Crystal record: InAl3As2Sb2 (R3m)

This crystal was modelled from InAl3P2Sb2 (R3m; itself made from AlP by substitution) by replacing P by As.

How was it computed?
Our DFT code relaxed the cell in r2SCAN, with our DFT code's soft PAW datasets, plane waves to 500 eV, Gaussian smearing of 0.1 eV. A copy was also relaxed with the hybrid HSE06 (our DFT code) and PBEsol (our DFT code).

Computing times, on virtual CPUs of a shared AMD EPYC server
Method | k-points | One run
r2SCAN (our DFT code) | 6×6×6 | 53 s on 1 CPU
r2SCAN (VASP) | 6×6×6 | not given
PBEsol (our DFT code) | 6×6×6 | 34 s on 1 CPU
r2SCAN+rVV10 (VASP) | 6×6×6 | not given
TASK (VASP) | 6×6×6 | not given
HSE12s (VASP) | 4×4×4 | not given
HSE06 (our DFT code) | 6×6×6 | 74 s on 6 CPUs
One run is the wall time to compute the 8-atom cell from scratch, at fixed geometry with those k-points, plus any analysis of its bands, orbitals and charges, which differs between methods.

Spin-orbit coupling is left out of the properties listed below, though the crystal holds Sb.

Where are the atoms?
The crystal is trigonal (R3m). Its primitive cell in fractional coordinates:
a, b, c = 4.27, 4.27, 14.134 Å; α, β, γ = 90°, 98.69°, 120°
Al 0.496 0.248 0.744
Al 0.0102 0.5051 0.5153
Al 0.5039 0.7519 0.2558
As 0.6133 0.3067 0.92
As 0.1284 0.5642 0.6926
In 0.9906 0.9953 0.986
Sb 0.6316 0.8158 0.4474
Sb 0.1259 0.063 0.1889

What is known of its stability?
At 0 K, r2SCAN finds no imaginary vibration at the zone centre.

What does the calculation predict?
Band gap (eV): r2SCAN gives 0.82, HSE06 gives 1.10, PBEsol gives 0.36
Formation energy (eV/atom): r2SCAN gives −0.375, HSE06 gives −0.375, PBEsol gives −0.204
Volume per atom (Å³): r2SCAN gives 27.47, HSE06 gives 27.42, PBEsol gives 27.24
Bulk modulus (GPa): HSE06 gives 60, PBEsol gives 58

In r2SCAN the gap is direct; the valence edge is mainly Sb p; the conduction edge is mainly Al s, As s and In s. TASK in the program VASP disagrees on the band gap, giving 1.45 eV.